Relaxed structures from a DFT study of Si on Ti's site in SrTiO3 (Pm-3m)

They can include metastable forms and reference structures, such as a clean host or a free molecule. Learned potentials proposed many of the starting structures, and made any amorphous part.

A periodic cell (O36SiSr12Ti11), relaxed in r2SCAN:
60
Lattice="3.9067 7.8133 3.9067 3.9067 3.9067 -7.8133 -3.9067 7.8133 -3.9067" pbc="T T T"
Sr 0.011 11.722 -11.708
O 1.951 7.834 -9.767
O -0.002 9.792 -9.761
Ti 1.943 9.805 -9.774
Si 1.953 13.671 -9.766
O 1.952 13.674 -7.923
O 1.964 5.859 -7.812
O 1.948 9.788 -7.817
Sr 0.015 11.729 -7.831
Sr 3.89 11.731 -7.826
Sr 3.891 15.62 -7.826
O 1.967 3.909 -5.865
O 0.021 5.855 -5.865
Ti 2.008 5.859 -5.858
O 4.014 5.86 -5.862
O 1.972 7.809 -5.867
O 3.909 9.744 -5.855
Ti 1.955 9.765 -5.863
O 1.959 11.725 -5.879
Ti 1.95 13.672 -5.912
O 3.904 13.673 -5.876
Ti 5.858 13.669 -5.86
O 1.962 15.625 -5.876
O -1.961 7.815 -5.844
Ti -1.953 9.767 -5.806
O -0.004 9.757 -5.841
O 1.945 1.946 -3.884
O -1.951 5.884 -3.909
O 1.973 5.851 -3.911
Sr -0.021 7.823 -3.892
Sr 3.924 7.803 -3.919
O 5.857 9.743 -3.906
O 1.933 9.776 -3.904
Sr -0.015 11.709 -3.891
Sr 3.914 11.715 -3.909
O 1.962 13.68 -3.93
Sr 3.909 15.628 -3.912
O -1.953 9.768 -3.798
O -0.003 5.881 -1.961
O 3.91 5.87 -1.974
O -1.955 7.925 -1.956
O -0.105 9.769 -1.954
Ti 1.894 9.766 -1.955
O -1.953 11.609 -1.954
O 0.001 13.648 -1.96
Ti 1.973 13.672 -1.973
O 0.001 1.953 -1.937
O 1.948 3.902 -1.936
Ti 1.948 5.86 -1.95
O 1.934 7.818 -1.948
O 3.886 9.771 -1.947
Ti 5.836 9.765 -1.934
O 1.94 11.718 -1.949
Sr 0.013 3.893 0.012
O 1.958 5.838 0.003
Sr 3.901 7.809 0.007
O 1.941 9.767 -0.002
Sr 3.898 11.72 0.002
Ti 1.96 5.811 1.961
O 1.955 7.792 1.952

A periodic cell (O36SiSr12Ti11, charge +2), relaxed in r2SCAN:
60
Lattice="3.9067 7.8133 3.9067 3.9067 3.9067 -7.8133 -3.9067 7.8133 -3.9067" pbc="T T T"
Ti 1.931 9.631 -9.779
O 0 9.759 -9.756
O 1.56 12.13 -9.766
O 2.07 13.769 -7.907
O 2.041 5.841 -7.782
O 1.968 9.831 -7.846
Sr 3.918 15.633 -7.797
Sr -0.057 11.664 -7.736
Ti 1.963 13.687 -5.965
O 1.949 3.91 -5.858
O 4.355 5.415 -5.851
Ti 1.803 5.833 -5.866
O 0.005 5.909 -5.855
O 5.789 7.714 -5.857
O 2.141 7.764 -5.875
O 0.021 9.709 -5.879
Ti 5.825 9.732 -5.86
Ti 1.957 9.757 -5.883
O 3.922 9.796 -5.866
O 1.965 11.725 -5.888
Ti 5.864 13.599 -5.851
O 0.013 13.668 -5.893
O -1.983 7.819 -5.825
Ti -1.966 9.766 -5.77
O 3.935 13.68 -5.809
O 1.954 15.625 -5.844
Sr 7.756 11.654 -3.956
Sr 0.035 11.758 -3.966
O 1.94 1.953 -3.892
O -1.978 5.933 -3.877
O 2.021 5.869 -3.945
Sr 0.005 7.84 -3.922
Sr 3.905 7.845 -3.865
O 5.856 9.737 -3.919
O 1.939 9.777 -3.909
Sr 3.861 11.703 -3.927
O 1.948 13.672 -3.895
Sr 3.835 15.619 -3.912
O -1.845 9.868 -3.807
O -1.905 3.919 -1.95
O 1.911 3.925 -1.973
Ti 1.952 5.891 -1.964
O -0.048 6.035 -1.983
O 1.975 7.833 -1.954
Ti 1.965 9.781 -1.954
O 3.886 9.772 -1.956
Si -1.757 9.954 -1.961
O -0.019 13.624 -1.959
Ti 1.875 13.68 -1.983
O 0.012 1.949 -1.909
O -0.087 9.736 -1.948
Ti 5.861 9.769 -1.925
O 1.952 11.726 -1.913
Sr 0.019 3.911 -0.025
O 1.947 5.84 -0.012
Sr 0.026 7.814 0.016
Sr 3.922 7.815 -0.024
O 1.95 9.761 0.023
Sr 3.911 11.671 0.009
O 1.968 7.788 1.949

A periodic cell (O36SiSr12Ti11, charge +1, atomic moments summing to 0.9 μB), relaxed in r2SCAN:
60
Lattice="3.9067 7.8133 3.9067 3.9067 3.9067 -7.8133 -3.9067 7.8133 -3.9067" pbc="T T T"
Sr 0.005 11.724 -11.711
O 0.005 9.798 -9.762
Ti 1.943 9.795 -9.773
O 1.95 13.666 -7.937
Sr 3.921 7.8 -7.794
O 1.946 9.797 -7.821
Sr -0.009 11.722 -7.811
O 0.016 5.847 -5.863
Ti 2.002 5.851 -5.861
O 4.018 5.85 -5.862
O 1.971 7.8 -5.872
O 3.91 9.725 -5.855
Ti 1.958 9.757 -5.861
O 1.959 11.719 -5.89
Ti 1.949 13.668 -5.896
O 3.907 13.659 -5.88
Ti 5.857 13.696 -5.862
O 1.967 15.616 -5.887
O -1.965 7.807 -5.837
O -0.007 9.749 -5.842
Ti -1.953 9.757 -5.821
O 1.971 5.84 -3.913
O -1.949 5.893 -3.902
Sr 0.008 7.814 -3.911
Sr 3.901 7.801 -3.907
O 5.858 9.716 -3.913
O 1.933 9.773 -3.902
Sr 0.004 11.706 -3.906
Sr 3.907 11.721 -3.906
O 1.957 13.672 -3.926
O 5.871 13.663 -3.91
Sr 3.906 15.621 -3.91
O 1.95 17.562 -3.889
O -1.952 9.756 -3.785
O -1.954 3.923 -1.955
O -0.006 5.886 -1.962
Ti 1.948 5.852 -1.951
O 3.912 5.865 -1.975
O -1.955 7.942 -1.955
Si -1.953 9.759 -1.954
O -0.113 9.756 -1.954
Ti 1.905 9.76 -1.954
O 3.892 9.761 -1.952
O -1.951 11.564 -1.952
O 5.876 11.712 -1.969
O -0.004 13.625 -1.959
Ti 1.971 13.665 -1.967
O -0.001 1.945 -1.935
O 1.945 3.891 -1.928
O 1.933 7.809 -1.945
Ti 5.84 9.76 -1.938
O 1.936 11.71 -1.939
O 1.958 5.812 0.004
Sr -0.007 7.824 -0.012
Sr 3.903 7.814 0.003
O 1.943 9.754 0
Sr -0.013 11.711 -0.016
Sr 3.904 11.715 -0.002
Ti 1.96 5.86 1.959
O 1.954 7.772 1.953

A periodic cell (O78SiSr26Ti25), relaxed in r2SCAN:
130
Lattice="11.72 3.9067 0 0 11.72 -3.9067 3.9067 0 11.72" pbc="T T T"
O 0.002 5.872 -1.954
O 5.85 7.816 -1.951
Ti 1.949 9.823 -1.95
O 3.897 9.793 -1.952
Ti 5.858 9.768 -1.954
O 7.811 9.78 -1.954
Ti 9.768 9.764 -1.953
O 5.838 11.729 -1.951
O 9.771 11.723 -1.96
O 7.791 13.683 -1.951
Ti 9.753 13.675 -1.955
O 1.951 7.843 -1.94
O 1.953 11.841 -1.948
O 11.723 13.7 -1.949
Sr 0.022 0.018 0.021
O 5.834 1.954 0.01
Sr 3.886 3.888 0.023
Sr 7.813 3.906 0.009
O 1.956 5.842 0.007
O 5.87 5.861 0.004
O 9.792 5.858 0
Sr 3.899 7.813 0.003
Sr 7.821 7.806 0.003
Sr 11.741 7.795 0.018
O 1.949 9.784 -0.003
O 5.861 9.769 0.001
O 9.766 9.762 0
Sr 3.885 11.737 -0.018
Sr 7.806 11.727 -0.004
Sr 11.725 11.72 -0.001
O 9.756 13.672 -0.003
O 1.95 1.954 0.118
O 1.952 3.786 1.949
O 9.786 3.912 1.947
Ti 9.823 5.859 1.949
O 1.953 7.786 1.944
O 1.955 11.719 1.929
O 7.808 13.668 1.948
Si 1.952 1.952 1.955
O 3.791 1.955 1.956
Ti 5.803 1.955 1.957
O 5.843 3.901 1.959
Ti 1.957 5.802 1.954
O 3.905 5.835 1.951
Ti 5.875 5.859 1.955
O 7.837 5.851 1.95
O 11.836 5.86 1.95
O 5.856 7.809 1.959
O 9.788 7.803 1.951
O 11.729 9.739 1.953
Ti 1.953 9.75 1.953
O 3.904 9.754 1.956
Ti 5.859 9.767 1.953
O 7.815 9.752 1.954
Ti 9.769 9.764 1.955
O 5.861 11.719 1.962
O 9.776 11.716 1.953
Ti 9.767 13.675 1.952
O 11.72 13.663 1.956
O 1.956 1.951 3.789
O 5.835 1.955 3.906
Sr 3.885 3.886 3.886
Sr 7.814 3.906 3.897
Sr 11.739 3.924 3.884
O 1.954 5.837 3.898
O 5.868 5.859 3.906
O 9.792 5.859 3.897
Sr 3.901 7.802 3.9
Sr 7.821 7.805 3.903
Sr 11.744 7.789 3.887
O 5.857 9.774 3.911
O 9.764 9.765 3.905
Sr 3.906 11.727 3.906
Sr 7.807 11.724 3.915
Sr 11.723 11.71 3.904
O 9.752 13.675 3.909
O 13.667 13.676 3.903
O 3.901 1.948 5.841
O 11.729 5.854 5.839
Ti 13.675 5.854 5.805
O 13.675 7.801 5.836
O 13.675 11.716 5.848
Ti 5.857 1.951 5.873
O 5.86 3.903 5.87
O 9.768 3.905 5.86
O 3.907 5.859 5.86
Ti 5.858 5.857 5.859
O 7.815 5.857 5.85
Ti 9.766 5.858 5.857
O 5.858 7.814 5.873
O 9.764 7.809 5.861
O 3.906 9.765 5.861
Ti 5.859 9.768 5.862
O 7.81 9.763 5.86
Ti 9.766 9.764 5.86
O 11.722 9.765 5.862
Ti 13.675 9.76 5.859
O 5.859 11.729 5.886
O 9.765 11.722 5.859
Ti 9.762 13.675 5.863
O 11.716 13.676 5.869
Ti 13.674 13.676 5.861
O 5.849 1.954 7.838
Sr 3.909 3.897 7.816
Sr 7.804 3.902 7.821
Sr 11.725 3.911 7.807
O 5.864 5.857 7.819
O 9.777 5.858 7.812
O 13.684 5.856 7.788
Sr 3.911 7.824 7.821
Sr 7.808 7.82 7.82
Sr 11.725 7.805 7.804
O 5.859 9.788 7.825
O 9.768 9.764 7.815
O 13.677 9.756 7.81
Sr 7.788 11.74 7.836
Sr 11.711 11.727 7.816
O 13.664 13.674 7.813
O 3.911 1.955 9.786
Ti 5.857 1.956 9.822
O 7.802 1.956 9.788
O 5.857 3.906 9.792
O 9.761 3.907 9.767
O 13.673 3.909 9.756
Ti 5.858 5.876 9.772
O 7.81 5.869 9.768
Ti 9.764 5.858 9.771
O 11.723 5.863 9.773
Ti 13.675 5.859 9.752
O 13.671 7.811 9.757

A periodic cell (O78SiSr26Ti25, charge +2), relaxed in r2SCAN:
130
Lattice="11.72 3.9067 0 0 11.72 -3.9067 3.9067 0 11.72" pbc="T T T"
O 0.005 5.897 -1.957
O 5.761 7.843 -1.952
Ti 1.924 9.627 -1.952
O 7.792 9.748 -1.953
Ti 5.842 9.79 -1.958
Ti 9.758 9.76 -1.959
O 3.829 9.99 -1.953
O 5.884 11.742 -1.953
O 7.794 13.692 -1.954
Ti 9.762 13.661 -1.954
O 2.011 7.829 -1.941
O 9.738 11.72 -1.947
O 11.714 13.667 -1.948
O 5.839 1.963 0.005
Sr 3.936 3.916 -0.029
Sr 7.789 3.886 -0.032
O 1.954 5.833 -0.004
O 9.842 5.843 0.032
O 5.857 5.871 0.006
Sr 3.912 7.807 0.012
Sr 7.785 7.829 -0.037
Sr 11.709 7.821 -0.038
O 9.766 9.745 0.002
O 1.938 9.848 -0.03
O 5.843 9.763 0
Sr 3.942 11.735 0.036
Sr 7.811 11.711 0.007
Sr 11.678 11.694 0.017
O 9.751 13.66 0.002
O 2.053 2.055 0.095
Si 2.142 2.145 1.945
Ti 9.613 5.825 1.941
Ti 1.916 5.881 1.948
O 1.989 7.8 1.911
O 7.828 9.639 1.947
Ti 1.952 9.783 1.946
O 11.719 13.634 1.943
O 1.546 0.412 1.95
O 3.813 1.921 1.954
Ti 5.882 1.954 1.967
O 1.874 3.808 1.956
O 5.857 3.909 1.959
O 9.759 3.906 1.956
O 12.16 5.405 1.954
O 3.887 5.798 1.951
Ti 5.773 5.858 1.956
O 7.814 5.913 1.956
O 9.99 7.734 1.957
O 5.796 7.8 1.964
Ti 9.762 9.734 1.959
O 3.904 9.783 1.957
Ti 5.854 9.756 1.957
O 11.731 9.803 1.952
O 5.904 11.701 1.952
O 9.735 11.686 1.956
Ti 9.758 13.653 1.964
O 2.056 2.046 3.813
O 5.841 1.96 3.912
Sr 3.933 3.921 3.944
Sr 7.79 3.872 3.94
O 9.853 5.838 3.872
O 1.956 5.852 3.892
O 5.859 5.868 3.909
Sr 3.894 7.83 3.92
Sr 7.789 7.824 3.937
Sr 11.725 7.834 3.942
O 9.758 9.741 3.903
O 5.869 9.778 3.919
Sr 3.903 11.734 3.905
Sr 7.808 11.717 3.918
Sr 11.707 11.722 3.911
O 9.773 13.661 3.905
O 13.659 13.674 3.888
Sr 11.662 3.846 3.975
O 13.662 3.917 5.83
O 7.83 5.859 5.83
Ti 9.777 5.855 5.846
O 11.744 5.868 5.826
Ti 13.684 5.869 5.764
O 3.9 9.772 5.849
O 13.671 11.719 5.843
Ti 13.655 13.666 5.848
O 3.916 1.931 5.881
Ti 5.864 1.946 5.904
O 7.814 1.959 5.864
O 5.862 3.908 5.877
O 9.78 3.897 5.866
O 3.912 5.868 5.862
Ti 5.862 5.858 5.866
O 5.865 7.826 5.891
O 9.763 7.806 5.856
O 13.691 7.817 5.868
Ti 5.856 9.763 5.869
O 7.806 9.764 5.869
Ti 9.763 9.762 5.861
O 11.717 9.757 5.855
Ti 13.674 9.763 5.857
O 5.868 11.735 5.906
O 9.758 11.717 5.858
Ti 9.761 13.674 5.857
O 11.714 13.669 5.864
Sr 15.56 15.575 7.738
O 5.864 1.937 7.837
Sr 3.899 3.88 7.804
Sr 7.824 3.89 7.811
Sr 11.726 3.92 7.802
O 5.874 5.879 7.815
O 9.794 5.872 7.805
O 13.679 5.86 7.809
Sr 3.875 7.787 7.789
Sr 7.836 7.792 7.788
Sr 11.729 7.809 7.797
O 5.835 9.842 7.849
O 9.748 9.77 7.816
O 13.668 9.779 7.811
Sr 7.842 11.732 7.782
Sr 11.714 11.715 7.808
O 13.665 13.665 7.809
O 5.843 3.908 9.743
Ti 13.676 5.863 9.726
Ti 5.868 1.929 9.845
O 3.922 1.95 9.799
O 7.817 1.97 9.753
O 9.784 3.917 9.762
O 13.651 3.909 9.757
Ti 5.86 5.78 9.76
O 7.811 5.832 9.763
Ti 9.761 5.867 9.761
O 11.72 5.911 9.8
O 13.691 7.819 9.762

A periodic cell (O36SiSr12Ti11, charge +2), relaxed in HSE06:
60
Lattice="3.9067 7.8133 3.9067 3.9067 3.9067 -7.8133 -3.9067 7.8133 -3.9067" pbc="T T T"
O -0.001 9.763 -9.752
O 1.566 12.16 -9.762
O 2.079 13.78 -7.884
O 2.031 5.834 -7.78
O 1.966 9.823 -7.843
Sr -0.063 11.662 -7.743
Ti 1.962 13.692 -5.974
Ti 1.774 5.839 -5.864
O 0.002 5.902 -5.852
O 5.802 7.719 -5.857
O 2.116 7.767 -5.88
O 0.025 9.719 -5.882
Ti 5.814 9.745 -5.855
Ti 1.944 9.759 -5.891
O 3.926 9.784 -5.873
O 1.966 11.728 -5.895
Ti 5.853 13.582 -5.851
O 0.017 13.676 -5.902
O 4.4 5.395 -5.848
O -1.973 7.824 -5.813
Ti -1.973 9.767 -5.772
O 3.938 13.674 -5.807
O 1.956 15.626 -5.842
Sr 0.035 11.754 -3.976
O -1.98 5.92 -3.869
O 2.015 5.868 -3.945
Sr 0.004 7.845 -3.915
Sr 3.894 7.846 -3.872
O 5.853 9.74 -3.923
O 1.946 9.779 -3.909
Sr 3.851 11.697 -3.936
Sr 7.761 11.652 -3.943
O 1.947 13.679 -3.882
Sr 3.827 15.627 -3.91
O -1.835 9.877 -3.827
O 1.923 3.927 -1.974
Ti -1.97 5.694 -1.97
Ti 1.95 5.886 -1.964
O -0.046 6.013 -1.977
O 1.964 7.831 -1.956
Ti 1.986 9.781 -1.96
O 3.883 9.768 -1.952
Si -1.743 9.965 -1.968
O -0.017 13.633 -1.956
Ti 1.853 13.677 -1.99
O 0.016 1.954 -1.899
O -1.913 3.913 -1.947
O -0.081 9.75 -1.948
Ti 5.869 9.77 -1.92
O 1.955 11.725 -1.916
O 5.847 11.722 -1.949
Sr 0.023 3.911 -0.021
O 1.956 5.844 -0.013
Sr 0.018 7.811 0.007
Sr 3.922 7.812 -0.024
O 1.959 9.757 0.026
O 5.842 9.765 0.01
Sr 0.01 11.726 0.011
Sr 3.92 11.671 0.017
O 1.967 7.788 1.952

A periodic cell (O36SiSr12Ti11, charge +1, net moment 1 μB), relaxed in HSE06:
60
Lattice="3.9067 7.8133 3.9067 3.9067 3.9067 -7.8133 -3.9067 7.8133 -3.9067" pbc="T T T"
O 0.017 9.798 -9.758
Ti 1.931 9.805 -9.731
O 1.953 11.831 -9.739
O 1.955 15.353 -9.66
O 1.945 13.75 -8.069
Sr 0.012 7.82 -7.786
O -1.949 9.754 -7.776
O 1.948 9.763 -7.817
Sr -0.007 11.716 -7.812
Sr 3.89 15.627 -7.813
O 1.968 11.739 -5.957
Ti 2.039 5.847 -5.864
O 3.942 5.803 -5.917
O 1.964 7.804 -5.868
O 3.918 9.72 -5.861
Ti -1.945 9.761 -5.889
Ti 1.982 9.758 -5.856
O 0.021 13.666 -5.9
O 3.9 13.67 -5.908
Ti 5.853 13.748 -5.859
O 1.971 15.612 -5.878
O -0.009 9.756 -5.826
Ti 1.943 13.678 -5.755
O 1.958 5.845 -3.916
O -1.953 5.886 -3.893
Sr -3.884 7.841 -3.9
Sr 0.006 7.811 -3.918
Sr 3.898 7.809 -3.898
O 5.862 9.736 -3.913
O 1.968 9.785 -3.912
Sr -0.015 11.693 -3.899
Sr 3.902 11.732 -3.867
O 1.95 13.654 -3.933
O 5.827 13.667 -3.921
O -1.953 9.756 -3.769
O -1.957 3.927 -1.959
Ti 1.941 5.851 -1.961
Si -1.951 9.687 -2.029
O -0.04 9.702 -1.997
Ti 1.868 9.759 -1.952
Ti 5.818 9.766 -1.989
O 5.841 11.71 -1.96
O 3.88 13.669 -1.958
O -0.013 1.956 -1.922
O 1.946 3.892 -1.937
O 0.004 5.887 -1.946
O 1.975 7.795 -1.923
O 3.923 9.753 -1.947
O 1.938 11.71 -1.94
O -0.019 13.618 -1.948
Ti 1.983 13.669 -1.88
O 1.922 15.619 -1.941
Sr 0.017 3.895 0.001
O 1.968 5.758 0.027
Sr -0.008 7.833 -0.011
Sr 3.898 7.848 -0.008
O 1.954 9.763 -0.002
Sr 3.914 11.715 -0.015
O 1.954 7.778 1.936
Ti 1.976 5.961 1.951

A periodic cell (O36SiSr12Ti11), relaxed in HSE06:
60
Lattice="3.9067 7.8133 3.9067 3.9067 3.9067 -7.8133 -3.9067 7.8133 -3.9067" pbc="T T T"
O 0.008 9.792 -9.762
Ti 1.947 9.8 -9.771
Si 1.95 13.673 -9.768
O 1.954 13.674 -7.921
O 1.965 5.858 -7.812
Sr 3.924 7.793 -7.794
O -1.958 9.76 -7.803
O 1.949 9.789 -7.813
Sr 0.019 11.734 -7.84
Sr 3.886 11.734 -7.831
Sr 3.887 15.617 -7.828
O 1.968 3.909 -5.869
O 0.008 5.855 -5.864
Ti 1.996 5.859 -5.858
O 4.007 5.86 -5.862
O 1.969 7.808 -5.865
O 3.906 9.746 -5.854
Ti 1.954 9.764 -5.861
O 1.956 11.725 -5.879
Ti 1.952 13.672 -5.902
O 3.906 13.672 -5.878
Ti 5.859 13.671 -5.859
O 1.96 15.624 -5.879
O -1.961 7.815 -5.844
Ti -1.953 9.765 -5.817
O -0.007 9.757 -5.841
O -1.951 5.882 -3.9
O 1.974 5.851 -3.914
Sr -3.887 7.821 -3.888
Sr -0.026 7.824 -3.887
Sr 3.927 7.796 -3.927
O 5.856 9.744 -3.915
O 1.932 9.775 -3.9
Sr -0.022 11.703 -3.884
Sr 3.911 11.719 -3.908
O 1.956 13.678 -3.919
Sr 3.908 15.625 -3.914
O -1.952 9.767 -3.803
O -1.953 3.926 -1.953
O 0.001 5.88 -1.959
Ti 1.95 5.858 -1.953
O 3.914 5.869 -1.973
O -1.95 7.927 -1.953
O -0.103 9.767 -1.951
Ti 1.905 9.765 -1.954
O 3.898 9.771 -1.952
O -1.953 11.612 -1.952
O -0.007 13.648 -1.959
Ti 1.965 13.672 -1.964
O 0.002 1.955 -1.937
O 1.95 3.901 -1.936
O 1.936 7.818 -1.949
Ti 5.846 9.765 -1.941
O 1.937 11.716 -1.946
O 1.958 5.838 -0.002
Sr 3.902 7.813 0.009
O 1.94 9.768 -0.002
Sr 3.901 11.72 0.001
Ti 1.957 5.821 1.956
O 1.953 7.798 1.953

A periodic cell (O36SiSr12Ti11, charge +1, net moment 1 μB), relaxed in HSE06:
60
Lattice="3.9067 7.8133 3.9067 3.9067 3.9067 -7.8133 -3.9067 7.8133 -3.9067" pbc="T T T"
Sr 0.002 11.721 -11.702
O 0.016 9.797 -9.757
Ti 1.933 9.643 -9.729
O 1.954 11.98 -9.65
O 1.946 13.58 -8.074
Sr 0.004 7.803 -7.773
O 1.947 9.775 -7.818
Sr -0.002 11.718 -7.816
Sr 3.895 11.709 -7.822
Sr 3.887 15.595 -7.826
O 1.974 15.588 -5.952
O 1.967 3.907 -5.874
O -0.011 5.868 -5.852
Ti 2.035 5.872 -5.864
O 3.955 5.918 -5.929
O 1.938 7.821 -5.86
O 3.916 9.741 -5.868
Ti -1.949 9.763 -5.862
O 1.957 11.729 -5.894
Ti 5.851 13.59 -5.861
O 0.015 13.675 -5.894
O 3.899 13.655 -5.899
O -0.012 9.767 -5.833
Ti 1.97 9.768 -5.848
Ti 1.947 13.654 -5.745
O 1.972 5.848 -3.917
O -1.953 5.966 -3.866
Sr 0.016 7.83 -3.897
Sr 3.891 7.811 -3.906
O 5.86 9.745 -3.917
O 1.971 9.796 -3.905
Sr -0.02 11.703 -3.9
Sr 3.918 11.696 -3.871
O 1.953 13.679 -3.922
O 5.827 13.678 -3.919
O 1.954 17.55 -3.889
O -1.955 9.757 -3.786
O -0.011 5.897 -1.952
Ti 1.938 5.863 -1.961
O 1.939 7.821 -1.956
Si -1.96 9.836 -2.033
O -0.05 9.833 -2.009
Ti 1.869 9.775 -1.954
Ti 5.832 9.766 -1.968
O -1.955 11.598 -1.955
O -0.012 1.95 -1.932
O 1.935 3.9 -1.942
O 3.922 9.759 -1.944
O 1.974 11.737 -1.903
O -0.005 13.632 -1.946
Ti 1.99 13.682 -1.874
O 1.934 15.631 -1.948
Sr 0.023 3.884 0.007
O 1.97 5.838 0.002
Sr 3.886 7.819 0
O 1.94 9.754 -0.001
Sr 3.935 11.696 -0.014
Ti 1.975 5.816 1.949
O 1.949 11.736 1.935
O 1.959 7.784 1.953

A periodic cell (O36SiSr12Ti11, charge +2), relaxed in DD-RSH-CAM:
60
Lattice="3.9067 7.8133 3.9067 3.9067 3.9067 -7.8133 -3.9067 7.8133 -3.9067" pbc="T T T"
Ti 1.938 9.576 -9.781
O 0.003 9.766 -9.752
O 1.584 12.18 -9.761
O 0.521 13.219 -9.755
O 1.905 15.534 -9.767
O 2.084 13.783 -7.868
O 2.022 5.83 -7.773
O 1.967 9.816 -7.847
Sr -0.061 11.669 -7.749
Ti 1.962 13.696 -5.973
Ti 1.748 5.838 -5.864
O 2.091 7.763 -5.883
O 0.032 9.726 -5.885
Ti 1.945 9.765 -5.897
O 3.929 9.778 -5.876
Ti 5.812 9.754 -5.855
O 1.968 11.73 -5.892
O 0.017 13.684 -5.902
O -0.013 5.895 -5.85
O -1.974 7.825 -5.81
Ti -1.976 9.762 -5.776
Ti 5.854 13.585 -5.848
O 3.942 13.672 -5.805
O 1.963 15.633 -5.841
Sr 0.036 11.759 -3.976
O -1.985 5.913 -3.854
O 2.003 5.868 -3.95
Sr 3.898 7.849 -3.875
Sr 0.001 7.851 -3.914
O 5.854 9.743 -3.923
O 1.95 9.78 -3.911
Sr 3.841 11.7 -3.939
Sr 7.763 11.658 -3.938
O 1.939 13.68 -3.87
Sr 3.808 15.623 -3.909
O -1.829 9.885 -3.835
O 1.924 3.931 -1.978
Ti 1.956 5.886 -1.966
O -0.05 5.988 -1.975
O 1.962 7.829 -1.96
Ti 1.994 9.777 -1.961
O 3.887 9.766 -1.957
Si -1.729 9.975 -1.975
Ti 1.849 13.673 -1.982
O 0.017 1.949 -1.9
O -1.922 3.9 -1.945
O -0.076 9.756 -1.947
Ti 5.881 9.774 -1.925
O 1.949 11.72 -1.913
O 5.848 11.724 -1.948
O -0.019 13.641 -1.948
Sr 0.026 3.907 -0.021
O 1.956 5.844 -0.015
Sr 0.022 7.815 0.008
Sr 3.924 7.809 -0.027
O 1.959 9.751 0.026
O 5.843 9.764 0.006
Sr 0.003 11.72 0.003
Sr 3.919 11.654 0.014
O 1.964 7.79 1.954

A periodic cell (O36SiSr12Ti11, charge +1, net moment 1 μB), relaxed in DD-RSH-CAM:
60
Lattice="3.9067 7.8133 3.9067 3.9067 3.9067 -7.8133 -3.9067 7.8133 -3.9067" pbc="T T T"
O 1.948 7.831 -9.767
O 0.009 9.793 -9.769
O 1.954 11.805 -9.763
O 1.953 15.333 -9.76
Ti 1.935 9.792 -9.747
O 1.949 13.719 -8.039
Sr 0.01 7.812 -7.78
O -1.952 9.755 -7.78
O 1.939 9.774 -7.817
Sr 0.023 11.744 -7.813
Sr 3.864 11.766 -7.829
Sr 3.898 15.611 -7.81
Ti 2.024 5.848 -5.858
O 3.925 5.785 -5.87
O 1.974 7.801 -5.863
O 3.92 9.728 -5.864
Ti -1.94 9.774 -5.921
Ti 1.989 9.755 -5.859
O 1.971 11.726 -5.904
O 0.016 13.662 -5.896
O 3.907 13.678 -5.904
Ti 5.86 13.758 -5.857
O 1.964 15.619 -5.871
O -1.982 7.815 -5.826
O -0.011 9.754 -5.824
Ti 1.945 13.678 -5.79
O 1.948 5.838 -3.909
O -1.955 5.873 -3.9
Sr -0.005 7.823 -3.922
Sr 3.889 7.796 -3.876
Sr -3.866 7.87 -3.887
O 5.864 9.687 -3.94
O 1.955 9.768 -3.906
Sr 0.003 11.691 -3.921
Sr 3.884 11.741 -3.853
O 1.955 13.671 -3.946
O 5.845 13.678 -3.92
O -1.952 9.796 -3.7
Ti 1.935 5.852 -1.95
Si -1.953 9.642 -1.963
O -0.023 9.688 -1.954
Ti 1.879 9.754 -1.953
O 3.924 9.756 -1.951
Ti 5.835 9.763 -2.006
O 1.929 11.712 -1.954
O 5.838 11.698 -1.985
O -0.017 13.638 -1.957
O 3.881 13.669 -1.963
O -0.001 1.962 -1.921
O 1.95 3.891 -1.937
O -0.003 5.878 -1.944
O 1.975 7.79 -1.929
Ti 1.96 13.67 -1.896
Sr 0.007 3.892 -0.005
O 1.967 5.773 0.028
Sr 3.907 7.849 -0.036
O 1.965 9.768 0.006
Sr 3.909 11.726 -0.04
Ti 1.968 6.004 1.941
O 1.955 7.793 1.947

A periodic cell (O36SiSr12Ti11), relaxed in DD-RSH-CAM:
60
Lattice="3.9067 7.8133 3.9067 3.9067 3.9067 -7.8133 -3.9067 7.8133 -3.9067" pbc="T T T"
Sr 0.029 11.743 -11.689
O 1.952 7.827 -9.767
O 0.007 9.791 -9.763
Ti 1.944 9.784 -9.773
Si 1.952 13.671 -9.766
O 1.953 13.674 -7.918
O 1.963 5.86 -7.81
Sr 0.001 7.814 -7.817
O 1.948 9.788 -7.816
Sr 0.034 11.747 -7.847
Sr 3.872 11.749 -7.845
Sr 3.875 15.6 -7.844
O 1.97 3.911 -5.868
Ti 1.987 5.861 -5.855
O 4.007 5.86 -5.862
O 1.971 7.808 -5.866
O 3.909 9.745 -5.854
Ti 5.866 9.74 -5.853
Ti 1.956 9.765 -5.864
O 1.959 11.726 -5.877
Ti 1.946 13.67 -5.892
O 3.902 13.673 -5.873
Ti 5.858 13.669 -5.86
O 1.965 15.622 -5.878
O -1.964 7.818 -5.842
Ti -1.949 9.769 -5.827
O -0.006 9.756 -5.841
O -1.952 5.883 -3.901
O 1.973 5.851 -3.913
Sr -0.037 7.841 -3.874
Sr 3.941 7.785 -3.937
O 5.859 9.743 -3.913
O 1.934 9.775 -3.901
Sr -0.034 11.691 -3.873
Sr 3.911 11.716 -3.908
O 1.957 13.68 -3.916
O 1.95 17.573 -3.899
O -1.955 9.767 -3.804
O -0.002 5.881 -1.961
O 3.912 5.87 -1.973
O -1.953 7.925 -1.955
O -0.1 9.767 -1.953
Ti 1.915 9.764 -1.958
O 3.901 9.773 -1.951
O -1.956 11.61 -1.955
O -0.007 13.649 -1.958
Ti 1.964 13.672 -1.964
O 3.912 13.667 -1.955
O 0.004 1.954 -1.941
O 1.947 3.901 -1.937
Ti 1.947 5.859 -1.949
O 1.935 7.819 -1.948
Ti 5.845 9.765 -1.943
O 1.937 11.716 -1.946
Sr 0.029 3.875 0.029
O 1.958 5.838 0.003
Sr 3.903 7.81 0.004
O 1.943 9.767 -0.005
Sr 3.9 11.72 0.002
O 1.953 7.801 1.951
